Relaxed structures: MnSnF6

In MnSnF6, one Mn atom in 4 was replaced by Mg, Fe or Cu. All runs used one cell of 32 atoms, in which the atoms and the lattice relaxed.

MnSnF6 (P-1), spin-polarized, relaxed in HSE06:
{"group": "P-1", "cell": {"a": 5.616, "b": 5.617, "c": 5.72, "alpha": 60.61, "beta": 60.6, "gamma": 60.01}, "sites": [["F", "2i", 0.1889, 0.7405, 0.7411], ["F", "2i", 0.2598, 0.6705, 0.2586], ["F", "2i", 0.3292, 0.1891, 0.7412], ["Mn", "1a", 0, 0, 0], ["Sn", "1h", 0.5, 0.5, 0.5]]}

MnSnF6 (P-1), spin-polarized, relaxed in r2SCAN+rVV10 (doubtful: it relaxed to a cell whose proportions differ from the given one's by over 8%):
{"group": "P-1", "cell": {"a": 5.097, "b": 5.097, "c": 5.636, "alpha": 90.0, "beta": 63.12, "gamma": 60.01}, "sites": [["F", "2i", 0.1418, 0.7431, 0.2598], ["F", "2i", 0.1442, 0.5984, 0.7406], ["F", "2i", 0.4833, 0.1156, 0.2596], ["Mn", "1a", 0, 0, 0], ["Sn", "1g", 0, 0.5, 0.5]]}

Mg substituting for Mn in MnSnF6 (P-1), 1 in 4, spin-polarized, relaxed in HSE06:
32
Lattice="-5.573 3.2114 -4.6752 0.0022 6.4302 4.6776 8.3592 4.8225 0.0039" pbc="T T T"
F -4.003 2.599 -3.545
F -0.398 4.94 -3.537
F 1.562 6.944 -3.528
Sn 0.038 6.461 -2.367
Sn -2.787 1.606 -2.338
F -2.429 3.247 -1.325
F 1.191 5.28 -1.295
F 1.188 10.802 -1.286
F -1.502 6.02 -1.214
F 4.05 6.028 -1.162
F -5.316 8.039 -1.214
F 0.49 7.964 -1.183
F -1.667 10.045 -1.226
F 3.886 10.196 -1.095
Mg 0 0 0
Mn -2.785 4.821 0.001
Mn 2.788 4.824 0.007
Mn 0 9.64 -0.001
F -1.098 4.268 1.102
F 4.455 4.419 1.233
F 8.104 6.425 1.221
F 2.298 6.5 1.19
F -1.262 8.436 1.169
F 4.29 8.444 1.221
F 1.6 3.662 1.292
F 1.597 9.184 1.301
F 5.217 11.217 1.332
Sn 0.001 3.215 2.339
Sn 2.75 8.003 2.373
F 1.227 7.52 3.534
F 3.186 9.524 3.543
F 6.792 11.865 3.552

Mg substituting for Mn in MnSnF6 (P-1), 1 in 4, spin-polarized, relaxed in PBEsol:
32
Lattice="-5.4544 3.1461 -4.6701 -0.0008 6.2943 4.6724 8.179 4.718 0.0022" pbc="T T T"
F -3.856 2.703 -3.525
F -0.506 4.796 -3.52
F 1.591 6.682 -3.523
Sn 0.024 6.316 -2.357
Sn -2.727 1.573 -2.335
F -2.238 3.164 -1.259
F 1.108 5.072 -1.249
F -1.557 5.971 -1.193
F 3.88 5.977 -1.167
F 0.562 7.822 -1.179
F -5.039 7.864 -1.182
F -1.663 9.751 -1.204
F 1.104 10.666 -1.243
F 3.777 9.835 -1.134
Mg 0 0 0
Mn -2.728 4.72 0.001
Mn 2.726 4.722 0.005
Mn -0.002 9.436 0
F -1.054 4.323 1.139
F 1.62 3.492 1.247
F 4.387 4.407 1.209
F 2.162 6.337 1.183
F 7.763 6.294 1.186
F -1.156 8.182 1.171
F 4.281 8.187 1.198
F 1.616 9.086 1.254
F 4.962 10.994 1.264
Sn 0 3.147 2.336
Sn 2.7 7.842 2.361
F 1.133 7.477 3.528
F 3.23 9.363 3.525
F 6.58 11.455 3.529

Mg substituting for Mn in MnSnF6 (P-1), 1 in 4, spin-polarized, relaxed in r2SCAN:
32
Lattice="-5.2772 3.0416 -4.7148 -0.0021 6.0867 4.7197 7.9141 4.5613 0.0013" pbc="T T T"
F -3.668 2.72 -3.556
F 1.597 6.354 -3.563
F -0.623 4.653 -3.541
Sn -2.639 1.521 -2.357
Sn 0.025 6.116 -2.385
F -2.016 3.058 -1.295
F 0.995 4.8 -1.278
F 0.994 10.435 -1.285
F -1.56 5.91 -1.216
F 3.695 5.915 -1.191
F -4.754 7.591 -1.175
F 0.69 7.558 -1.215
F -1.689 9.305 -1.221
F 3.564 9.38 -1.163
Mg 0 0 0
Mn -2.64 4.564 0.002
Mn 2.634 4.569 0.004
Mn 0.001 9.121 0.002
F -0.929 4.309 1.169
F 4.324 4.385 1.227
F 1.944 6.131 1.221
F 7.388 6.099 1.181
F -1.061 7.774 1.197
F 4.195 7.78 1.223
F 1.641 3.254 1.291
F 1.64 8.89 1.284
F 4.651 10.632 1.301
Sn -0.001 3.043 2.36
Sn 2.61 7.574 2.391
F 3.257 9.037 3.547
F 1.038 7.335 3.569
F 6.302 10.969 3.562

Mg substituting for Mn in MnSnF6 (P-1), 1 in 4, spin-polarized, relaxed in r2SCAN+rVV10:
32
Lattice="-5.0888 2.9324 -4.7532 -0.0035 5.8676 4.7594 7.6321 4.3964 -0.0001" pbc="T T T"
F -3.479 2.729 -3.585
F -0.72 4.476 -3.562
F 1.594 6.022 -3.596
Sn -2.544 1.466 -2.377
Sn 0.019 5.893 -2.407
F -1.824 2.949 -1.301
F 0.896 4.526 -1.285
F 0.898 10.157 -1.295
F -1.565 5.797 -1.227
F 3.499 5.801 -1.216
F -4.465 7.314 -1.174
F 0.778 7.288 -1.236
F -1.682 8.87 -1.23
F 3.383 8.932 -1.191
Mg 0 0 0
Mn -2.546 4.4 0.003
Mn 2.535 4.409 0.004
Mn 0.005 8.787 0.002
F -0.843 4.264 1.198
F 4.222 4.326 1.236
F 1.761 5.909 1.242
F 7.005 5.882 1.18
F -0.959 7.395 1.222
F 4.105 7.399 1.233
F 1.642 3.039 1.301
F 1.644 8.67 1.291
F 4.364 10.248 1.307
Sn -0.002 2.934 2.38
Sn 2.521 7.303 2.413
F 0.945 7.174 3.602
F 3.26 8.72 3.568
F 6.019 10.467 3.591

Fe substituting for Mn in MnSnF6 (P-1), 1 in 4, spin-polarized, relaxed in HSE06:
32
Lattice="-5.5674 3.2385 -4.7181 -0.0075 6.4466 4.7065 8.3353 4.8269 -0.0028" pbc="T T T"
F -3.964 2.735 -3.478
F -0.411 4.935 -3.528
F 1.573 6.904 -3.523
Sn -2.784 1.619 -2.359
Sn 0.014 6.472 -2.375
F 1.156 5.316 -1.265
F -2.365 3.186 -1.243
F -1.532 6.045 -1.23
F 4.026 6.022 -1.194
F -5.151 8.015 -1.228
F 0.446 8.011 -1.228
F -1.686 10.127 -1.237
F 3.889 10.148 -1.219
F 1.202 10.886 -1.236
Fe 0 0 0
Mn -2.787 4.843 -0.006
Mn 2.776 4.828 0.003
Mn -0.016 9.684 -0.018
F 1.558 3.626 1.222
F -1.128 4.364 1.204
F 4.446 4.385 1.223
F 2.314 6.501 1.213
F 7.911 6.497 1.214
F -1.266 8.49 1.179
F 4.293 8.467 1.216
F 5.125 11.326 1.229
F 1.605 9.196 1.25
Sn -0.004 3.223 2.353
Sn 2.746 8.04 2.361
F 1.188 7.608 3.509
F 3.171 9.577 3.513
F 6.725 11.777 3.464

Fe substituting for Mn in MnSnF6 (P-1), 1 in 4, spin-polarized, relaxed in PBEsol:
32
Lattice="-5.4421 3.1668 -4.699 -0.0121 6.2935 4.686 8.1533 4.714 -0.013" pbc="T T T"
F -3.859 2.796 -3.464
F -0.508 4.803 -3.539
F 1.604 6.673 -3.544
Sn 0.012 6.326 -2.37
Sn -2.721 1.583 -2.349
F 1.106 5.09 -1.258
F -2.2 3.13 -1.213
F -1.567 5.977 -1.206
F 3.873 5.951 -1.177
F 0.547 7.849 -1.208
F -4.925 7.854 -1.192
F -1.675 9.784 -1.228
F 3.777 9.805 -1.216
F 1.107 10.704 -1.222
Fe 0 0 0
Mn -2.727 4.73 -0.006
Mn 2.714 4.715 -0.002
Mn -0.015 9.46 -0.024
F 1.592 3.471 1.196
F -1.078 4.369 1.19
F 4.374 4.39 1.202
F 2.152 6.326 1.182
F 7.624 6.32 1.166
F -1.174 8.223 1.151
F 4.266 8.198 1.18
F 1.594 9.084 1.232
F 4.899 11.044 1.187
Sn -0.006 3.147 2.343
Sn 2.687 7.849 2.344
F 6.558 11.379 3.438
F 1.095 7.501 3.518
F 3.207 9.371 3.513

Fe substituting for Mn in MnSnF6 (P-1), 1 in 4, spin-polarized, relaxed in r2SCAN:
32
Lattice="-5.2564 3.0585 -4.7634 -0.0108 6.0842 4.7533 7.8682 4.5526 -0.0054" pbc="T T T"
F -0.631 4.648 -3.555
F 1.613 6.309 -3.556
F -3.633 2.802 -3.519
Sn -2.628 1.529 -2.382
Sn 0.011 6.112 -2.397
F -1.988 3.021 -1.259
F 0.969 4.805 -1.269
F 0.997 10.484 -1.256
F -1.581 5.914 -1.242
F 3.665 5.89 -1.214
F -4.625 7.577 -1.235
F 0.658 7.574 -1.241
F -1.709 9.344 -1.244
F 3.547 9.361 -1.227
Fe 0 0 0
Mn -2.634 4.571 -0.005
Mn 2.617 4.553 0.003
Mn -0.016 9.142 -0.019
F 1.604 3.212 1.241
F -0.946 4.335 1.212
F 4.31 4.351 1.228
F 1.943 6.121 1.225
F 7.226 6.118 1.22
F -1.064 7.805 1.199
F 4.183 7.781 1.226
F 4.589 10.674 1.243
F 1.632 8.89 1.253
Sn -0.005 3.042 2.377
Sn 2.59 7.583 2.381
F 0.988 7.386 3.54
F 3.232 9.047 3.539
F 6.235 10.893 3.503

Fe substituting for Mn in MnSnF6 (P-1), 1 in 4, spin-polarized, relaxed in r2SCAN+rVV10 (doubtful: it relaxed to a cell whose proportions differ from the given one's by over 8%):
32
Lattice="-5.0697 2.9508 -4.799 -0.0125 5.8674 4.7895 7.589 4.3892 -0.0076" pbc="T T T"
F -3.452 2.802 -3.551
F -0.73 4.475 -3.574
F 1.609 5.974 -3.583
Sn -2.535 1.475 -2.399
Sn 0.007 5.892 -2.417
F -1.802 2.917 -1.273
F 0.871 4.533 -1.275
F -1.587 5.805 -1.252
F 0.746 7.305 -1.257
F -1.702 8.915 -1.253
F 0.902 10.212 -1.268
F 3.475 5.783 -1.231
F -4.347 7.312 -1.247
F 3.364 8.926 -1.243
Fe 0 0 0
Mn -2.541 4.409 -0.005
Mn 2.52 4.391 0.002
Mn -0.014 8.816 -0.019
F -0.857 4.281 1.226
F 4.209 4.292 1.236
F 1.761 5.902 1.24
F 6.854 5.895 1.23
F -0.968 7.425 1.214
F 4.093 7.403 1.235
F 1.605 2.995 1.251
F 1.636 8.674 1.258
F 4.309 10.29 1.256
Sn -0.006 2.934 2.395
Sn 2.5 7.315 2.4
F 5.959 10.405 3.534
F 0.897 7.233 3.566
F 3.237 8.732 3.557

Cu substituting for Mn in MnSnF6 (P-1), 1 in 4, spin-polarized, relaxed in HSE06:
32
Lattice="-5.5661 3.2027 -4.7035 -0.0025 6.4151 4.7126 8.2842 4.7691 0.0506" pbc="T T T"
F -3.9 2.718 -3.522
F -0.412 4.92 -3.532
F 1.593 6.874 -3.543
Sn -2.783 1.601 -2.352
Sn 0.02 6.446 -2.375
F -2.352 3.184 -1.258
F 1.157 5.274 -1.286
F -1.527 6.028 -1.228
F 3.935 6.017 -1.162
F -5.162 7.973 -1.225
F 0.482 7.965 -1.22
F -1.746 9.981 -1.158
F 1.133 10.809 -1.19
F 3.815 10.049 -1.114
Cu 0 0 0
Mn -2.784 4.809 0.005
Mn 2.749 4.791 0.027
Mn -0.033 9.596 0.033
F 1.582 3.578 1.25
F -1.1 4.338 1.174
F 4.462 4.406 1.217
F -1.22 8.37 1.222
F 2.234 6.422 1.28
F 7.878 6.414 1.285
F 4.242 8.359 1.288
F 1.558 9.113 1.345
F 5.068 11.203 1.318
Sn -0.001 3.208 2.356
Sn 2.696 7.941 2.435
F 1.122 7.513 3.603
F 3.128 9.467 3.591
F 6.616 11.669 3.582

Cu substituting for Mn in MnSnF6 (P-1), 1 in 4, spin-polarized, relaxed in PBEsol:
32
Lattice="-5.4534 3.1406 -4.6752 -0.007 6.2842 4.6854 8.1423 4.6845 0.0264" pbc="T T T"
F -3.79 2.773 -3.472
F -0.52 4.751 -3.496
F 1.595 6.612 -3.496
Sn 0.012 6.295 -2.352
Sn -2.727 1.57 -2.338
F -2.227 3.121 -1.179
F 1.08 5.061 -1.205
F 3.808 5.916 -1.158
F -1.573 5.956 -1.199
F -4.951 7.811 -1.203
F 0.516 7.818 -1.172
F -1.678 9.739 -1.163
F 3.78 9.758 -1.151
F 1.085 10.626 -1.145
Cu 0 0 0
Mn -2.73 4.712 0.005
Mn 2.704 4.698 0.012
Mn -0.022 9.411 0.024
F 1.597 3.483 1.182
F -1.098 4.352 1.187
F 4.36 4.37 1.199
F 2.166 6.291 1.209
F 7.633 6.298 1.239
F -1.126 8.194 1.195
F 4.255 8.153 1.236
F 1.601 9.048 1.242
F 4.909 10.989 1.215
Sn -0.004 3.142 2.343
Sn 2.67 7.815 2.388
F 1.087 7.498 3.532
F 3.202 9.358 3.532
F 6.472 11.336 3.509

Cu substituting for Mn in MnSnF6 (P-1), 1 in 4, spin-polarized, relaxed in r2SCAN:
32
Lattice="-5.2747 3.0271 -4.7353 -0.0047 6.0777 4.757 7.8602 4.5184 0.0468" pbc="T T T"
F 1.622 6.326 -3.563
F -3.588 2.788 -3.534
F -0.612 4.641 -3.543
Sn -2.637 1.514 -2.368
Sn 0.014 6.108 -2.384
F -1.992 3.011 -1.25
F 0.989 4.796 -1.28
F -1.571 5.895 -1.225
F 3.616 5.885 -1.176
F -4.656 7.537 -1.203
F 0.672 7.549 -1.21
F -1.734 9.245 -1.166
F 0.96 10.419 -1.19
F 3.516 9.296 -1.135
Cu 0 0 0
Mn 2.606 4.539 0.026
Mn -2.64 4.552 0.011
Mn -0.025 9.084 0.042
F -0.935 4.327 1.203
F 4.314 4.378 1.234
F -1.035 7.738 1.244
F 1.621 3.204 1.259
F 1.909 6.075 1.278
F 7.237 6.086 1.272
F 4.152 7.728 1.294
F 1.592 8.827 1.349
F 4.573 10.612 1.319
Sn -0.002 3.039 2.378
Sn 2.567 7.515 2.452
F 0.959 7.297 3.632
F 3.193 8.982 3.612
F 6.169 10.835 3.602

Cu substituting for Mn in MnSnF6 (P-1), 1 in 4, spin-polarized, relaxed in r2SCAN+rVV10:
32
Lattice="-5.1 2.9156 -4.7671 0.0005 5.8694 4.7931 7.6061 4.3677 0.0506" pbc="T T T"
F -3.415 2.785 -3.557
F -0.7 4.472 -3.556
F 1.623 6.015 -3.584
Sn -2.55 1.458 -2.384
Sn 0.014 5.894 -2.395
F -1.814 2.908 -1.262
F 0.899 4.529 -1.282
F -1.575 5.784 -1.229
F 3.445 5.779 -1.187
F -4.392 7.269 -1.201
F 0.759 7.283 -1.214
F -1.714 8.828 -1.173
F 0.879 10.151 -1.2
F 3.351 8.877 -1.14
Cu 0 0 0
Mn -2.55 4.393 0.013
Mn 2.521 4.387 0.029
Mn -0.014 8.765 0.047
F -0.845 4.276 1.217
F 4.22 4.325 1.25
F 1.628 3.001 1.276
F 1.747 5.87 1.291
F 6.899 5.884 1.277
F -0.939 7.373 1.264
F 4.082 7.369 1.305
F 4.321 10.245 1.338
F 1.607 8.623 1.359
Sn 0 2.935 2.397
Sn 2.493 7.259 2.472
F 3.207 8.68 3.633
F 5.922 10.368 3.633
F 0.884 7.138 3.661
